Relaxed structures: HfZr2CN2

The amount of P in HfZr2CN2 was varied, by putting it in place of one C atom in cells of 54 and 24 atoms. In each cell the atoms and the lattice relaxed.

HfZr2CN2 (P3m1), relaxed in rSCAN (VASP):
{"group": "P3m1", "cell": {"a": 3.253, "c": 7.964}, "sites": [["C", "1b", "1/3", "2/3", 0.6718], ["Hf", "1c", "2/3", "1/3", 0.8311], ["N", "1a", 0, 0, 0.9997], ["N", "1c", "2/3", "1/3", 0.3281], ["Zr", "1a", 0, 0, 0.502], ["Zr", "1b", "1/3", "2/3", 0.1672]]}

P substituting for C in HfZr2CN2 (P3m1), 11.1% P, relaxed in PBEsol (VASP):
{"group": "R3m", "cell": {"a": 9.759, "c": 23.876}, "sites": [["C", "3a", 0, 0, 0.2208], ["C", "3a", 0, 0, 0.8873], ["C", "18c", 0.0001, 0.3344, 0.554], ["Hf", "9b", 0.0956, 0.5478, 0.1637], ["Hf", "9b", 0.1108, 0.2215, 0.1671], ["Hf", "9b", 0.1109, 0.5555, 0.5006], ["N", "9b", 0.1096, 0.5548, 0.3348], ["N", "9b", 0.1096, 0.2192, 0.336], ["N", "9b", 0.1111, 0.2222, 0.0014], ["N", "9b", 0.2194, 0.1097, 0.777], ["N", "9b", 0.2213, 0.4426, 0.1111], ["N", "9b", 0.2219, 0.111, 0.1113], ["P", "3a", 0, 0, 0.5548], ["Zr", "3a", 0, 0, 0.0552], ["Zr", "3a", 0, 0, 0.3888], ["Zr", "3a", 0, 0, 0.7221], ["Zr", "9b", 0.2149, 0.4299, 0.2808], ["Zr", "9b", 0.2216, 0.1108, 0.9441], ["Zr", "9b", 0.2221, 0.4442, 0.9439], ["Zr", "18c", 0.0023, 0.3356, 0.722]]}

P substituting for C in HfZr2CN2 (P3m1), 25% P, relaxed in PBEsol (VASP):
{"group": "P3m1", "cell": {"a": 6.555, "c": 7.989}, "sites": [["C", "3d", 0.0008, 0.5004, 0.6722], ["Hf", "1c", "2/3", "1/3", 0.8312], ["Hf", "3d", 0.1752, 0.3505, 0.8425], ["N", "1b", "1/3", "2/3", 0.0053], ["N", "1c", "2/3", "1/3", 0.3222], ["N", "3d", 0.1668, 0.3335, 0.327], ["N", "3d", 0.3333, 0.1666, 0.0011], ["P", "1a", 0, 0, 0.6678], ["Zr", "1a", 0, 0, 0.1678], ["Zr", "1b", "1/3", "2/3", 0.5023], ["Zr", "3d", 0.3515, 0.1758, 0.4908], ["Zr", "3d", 0.5008, 0.0017, 0.1676]]}

P substituting for C in HfZr2CN2 (P3m1), 25% P, relaxed in rSCAN (VASP):
{"group": "P3m1", "cell": {"a": 6.592, "c": 8.034}, "sites": [["C", "3d", 0.0012, 0.5006, 0.6735], ["Hf", "1c", "2/3", "1/3", 0.8302], ["Hf", "3d", 0.1753, 0.3506, 0.8412], ["N", "1b", "1/3", "2/3", 0.0046], ["N", "1c", "2/3", "1/3", 0.3214], ["N", "3d", 0.1668, 0.3335, 0.3257], ["N", "3d", 0.333, 0.1665, 0.0013], ["P", "1a", 0, 0, 0.6677], ["Zr", "1a", 0, 0, 0.1685], ["Zr", "1b", "1/3", "2/3", 0.503], ["Zr", "3d", 0.3528, 0.1764, 0.4917], ["Zr", "3d", 0.5014, 0.0028, 0.1681]]}
